Relaxed structures: La2Pd2Ag

Superlattices of La2Pd2Ag and La2Pd2Cu were built with (100) interfaces. Each has n planes of Ag and then n of Cu, and n was varied. Indices refer to the conventional cell of the ordered crystal (Cmmm). Each stands free: its atoms and lattice relaxed, so the two kinds of layer share one in-plane lattice. The two pure crystals are given unstrained, in the same structure.

La4Pd4CuAg (Pmmm), 1 + 1 superlattice, relaxed in PBEsol (VASP):
{"group": "Pmmm", "cell": {"a": 3.874, "b": 4.109, "c": 14.418}, "sites": [["Ag", "1f", 0.5, 0.5, 0], ["Cu", "1d", 0.5, 0, 0.5], ["La", "2q", 0, 0, 0.1327], ["La", "2r", 0, 0.5, 0.3765], ["Pd", "2s", 0.5, 0, 0.3202], ["Pd", "2t", 0.5, 0.5, 0.193]]}

La4Pd4CuAg (Pmma), 2 + 2 superlattice, relaxed in PBEsol (VASP):
{"group": "Pmma", "cell": {"a": 14.4, "b": 3.877, "c": 8.23}, "sites": [["Ag", "2f", 0.25, 0.5, 0.3765], ["Cu", "2f", 0.25, 0.5, 0.8741], ["La", "4i", 0.1218, 0, 0.6268], ["La", "4i", 0.122, 0, 0.1238], ["Pd", "4j", 0.0591, 0.5, 0.3707], ["Pd", "4j", 0.0679, 0.5, 0.879]]}

La2Pd2Cu (Cmmm), relaxed in PBEsol (VASP):
{"group": "Cmmm", "cell": {"a": 4.111, "b": 14.1, "c": 3.855}, "sites": [["Cu", "2c", 0, 0.5, 0.5], ["La", "4i", 0, 0.1257, 0], ["Pd", "4j", 0, 0.3154, 0.5]]}
